Orthorhombic Ni3HgAlGa from first principles

Ni3HgAlGa was derived from Ni3ZnAl2 (P4/mmm) by replacing Zn by Hg, then making a 1 + 1 superlattice of Al and Ga (100) planes (on the ordered crystal's own axes).

VASP relaxed the cell in r2SCAN, with PBE PAW potentials (Al, Ni, Ga_d, Hg), a 450 eV cutoff, Gaussian smearing of 0.1 eV. A copy was also relaxed with PBEsol (VASP) and the machine-learned potential SevenNet-0.

Computing times, on virtual CPUs of a shared Intel Xeon server
Method | k-points | One run
r2SCAN (VASP) | 11×6×4 | not given
r2SCAN (GPAW) | 11×6×4 | 7.9 min on 8 CPUs
PBEsol (VASP) | 11×6×4 | not given
v2-sregTM (VASP) | 11×6×4 | not given
SevenNet-0 | n/a | under 1 s on 1 CPU
One run is the wall time to compute the 12-atom cell from scratch, at fixed geometry with those k-points, plus any analysis of its bands, orbitals and charges, which differs between methods.

The properties listed below are for a state with no moment on Ni. The density of states is a broadened average over interpolated bands, and can be 20% or more from the value at the Fermi level itself. The k-mesh alone can make changes of about 3% in the density of states, so its trend here is hardly resolved.

The crystal is orthorhombic (Pmmm). Its primitive cell in extended XYZ format, in Å:
12
Lattice="-2.9354 0 0 0 0 -5.7527 0 -9.2249 0" pbc="T T T"
Ga -1.468 -1.436 -4.315
Ga -1.468 -7.789 -4.315
Al -1.468 -1.411 -1.438
Al -1.468 -7.813 -1.438
Ni 0 0 -0.002
Ni 0 0 -2.874
Ni 0 -2.726 -0.008
Ni 0 -2.726 -2.868
Ni 0 -6.499 -0.008
Ni 0 -6.499 -2.868
Hg -1.468 -4.612 -4.315
Hg -1.468 -4.612 -1.438

Property | r2SCAN | PBEsol | SevenNet-0
Formation energy (eV/atom) | −0.299 | −0.351 | −0.333
Volume per atom (Å³) | 12.98 | 12.85 | 13.35
Bulk modulus (GPa) | n/a | n/a | 121
Density of states within 0.4 eV of E_F (states/eV per atom) | 0.46 | 0.48 | n/a

It has no band gap in r2SCAN, and the states at the Fermi level are mainly Ni d.

At 0 K, SevenNet-0 finds it unstable, with imaginary vibration in a supercell of 24 atoms (down to 42i cm⁻¹).